Relaxed structures: HfWAlC

In HfWAlC, every Hf atom was replaced by Ti or Zr. Each began in the structure of HfWAlC, and the atoms and the lattice relaxed within its symmetry.

HfWAlC (P-6m2), relaxed in PBEsol (our DFT code):
{"group": "P-6m2", "cell": {"a": 3.105, "c": 13.835}, "sites": [["Al", "1d", "1/3", "2/3", 0.5], ["Al", "1e", "2/3", "1/3", 0], ["C", "2g", 0, 0, 0.2635], ["Hf", "2h", "1/3", "2/3", 0.1697], ["W", "2i", "2/3", "1/3", 0.3463]]}

HfWAlC (P-6m2), relaxed in revPBE (VASP):
{"group": "P-6m2", "cell": {"a": 3.144, "c": 13.971}, "sites": [["Al", "1d", "1/3", "2/3", 0.5], ["Al", "1e", "2/3", "1/3", 0], ["C", "2g", 0, 0, 0.2638], ["Hf", "2h", "1/3", "2/3", 0.1703], ["W", "2i", "2/3", "1/3", 0.3465]]}

HfWAlC (P-6m2), relaxed in PBE (SIESTA):
{"group": "P-6m2", "cell": {"a": 3.139, "c": 13.958}, "sites": [["Al", "1d", "1/3", "2/3", 0.5], ["Al", "1e", "2/3", "1/3", 0], ["C", "2g", 0, 0, 0.2635], ["Hf", "2h", "1/3", "2/3", 0.1693], ["W", "2i", "2/3", "1/3", 0.3464]]}

TiWAlC (P-6m2), relaxed in PBEsol (our DFT code):
{"group": "P-6m2", "cell": {"a": 3.0, "c": 13.546}, "sites": [["Al", "1d", "1/3", "2/3", 0.5], ["Al", "1e", "2/3", "1/3", 0], ["C", "2g", 0, 0, 0.2498], ["Ti", "2h", "1/3", "2/3", 0.1658], ["W", "2i", "2/3", "1/3", 0.3391]]}

TiWAlC (P-6m2), relaxed in revPBE (VASP):
{"group": "P-6m2", "cell": {"a": 3.037, "c": 13.693}, "sites": [["Al", "1d", "1/3", "2/3", 0.5], ["Al", "1e", "2/3", "1/3", 0], ["C", "2g", 0, 0, 0.2507], ["Ti", "2h", "1/3", "2/3", 0.1663], ["W", "2i", "2/3", "1/3", 0.3396]]}

ZrWAlC (P-6m2), relaxed in revPBE (VASP):
{"group": "P-6m2", "cell": {"a": 3.169, "c": 14.035}, "sites": [["Al", "1d", "1/3", "2/3", 0.5], ["Al", "1e", "2/3", "1/3", 0], ["C", "2g", 0, 0, 0.2678], ["W", "2i", "2/3", "1/3", 0.3482], ["Zr", "2h", "1/3", "2/3", 0.1724]]}

ZrWAlC (P-6m2), relaxed in PBE (SIESTA):
{"group": "P-6m2", "cell": {"a": 3.162, "c": 14.029}, "sites": [["Al", "1d", "1/3", "2/3", 0.5], ["Al", "1e", "2/3", "1/3", 0], ["C", "2g", 0, 0, 0.2674], ["W", "2i", "2/3", "1/3", 0.3481], ["Zr", "2h", "1/3", "2/3", 0.1717]]}

TiWAlC (P-6m2), held on the lattice of HfWAlC, relaxed in PBEsol (our DFT code):
{"group": "P-6m2", "cell": {"a": 3.105, "c": 13.835}, "sites": [["Al", "1d", "1/3", "2/3", 0.5], ["Al", "1e", "2/3", "1/3", 0], ["C", "2g", 0, 0, 0.2533], ["Ti", "2h", "1/3", "2/3", 0.1717], ["W", "2i", "2/3", "1/3", 0.3385]]}

TiWAlC (P-6m2), held on the lattice of HfWAlC, relaxed in revPBE (VASP):
{"group": "P-6m2", "cell": {"a": 3.144, "c": 13.97}, "sites": [["Al", "1d", "1/3", "2/3", 0.5], ["Al", "1e", "2/3", "1/3", 0], ["C", "2g", 0, 0, 0.2543], ["Ti", "2h", "1/3", "2/3", 0.1722], ["W", "2i", "2/3", "1/3", 0.339]]}
